MgSnSeO6 (P312)

This crystal was built from CaGeSeO6 (P312) by replacing Ge by Sn, then replacing Ca by Mg.

Method
Structure relaxed by r2SCAN in our DFT code. Also run on that structure: the hybrid HSE06 (VASP) and RPA@r2SCAN (VASP). Relaxed separately: PBEsol (our DFT code).

Computing times, on virtual CPUs of a shared AMD EPYC server
Method | k-points | One run
r2SCAN (our DFT code) | 6×6×6 | 48 s on 1 CPU
PBEsol (our DFT code) | 6×6×6 | 22 s on 1 CPU
r2SCAN+D3(BJ) (our DFT code) | 6×6×6 | 21 s on 1 CPU
MVS (VASP) | 6×6×6 | not given
r2SCANh (VASP) | 4×4×3 | not given
HSE06 (VASP) | 4×4×3 | not given
RPA@r2SCAN (VASP) | n/a | not given
One run is the wall time to compute the 9-atom cell from scratch, at fixed geometry with those k-points, plus any analysis of its bands, orbitals and charges, which differs between methods. The RPA's time for a cell covers about twenty starts of its program, on the primitive cell and several k-meshes, which count as one run.

The RPA's numerical error is about 5 meV per atom in a crystal with a clear gap and 15 in one without, or at times three times that, so it doesn't resolve smaller differences.

Structure
{"space_group": "P312 (No. 149)", "abc_angstrom": [5.032, 5.032, 4.526], "angles": [90, 90, 120], "sites": [["O", "6l", 0.6621, 0.0351, 0.2718], ["Mg", "1a", 0, 0, 0], ["Sn", "1d", 0.3333, 0.6667, 0.5], ["Se", "1f", 0.6667, 0.3333, 0.5]]}

Mg has 6 O at 2.18 Å; Sn has 6 O at 2.04 Å; Se has 6 O at 1.81 Å.

Properties
Property | Method and value
Band gap (eV) | r2SCAN gives 2.45, HSE06 gives 3.70, PBEsol gives 1.72
Formation energy (eV/atom) | r2SCAN gives −1.486, PBEsol gives −1.431, RPA@r2SCAN gives −1.561
Volume per atom (Å³) | r2SCAN gives 11.03, PBEsol gives 11.11
Mean static permittivity | r2SCAN gives 11.0, PBEsol gives 11.9
Bulk modulus (GPa) | PBEsol gives 122
Harmonic-mean electron mass (m_e) | r2SCAN gives 0.366, PBEsol gives 0.329

In r2SCAN the gap is indirect; the valence edge is mainly O p.

Stability
At 0 K, r2SCAN finds no imaginary vibration at the zone centre.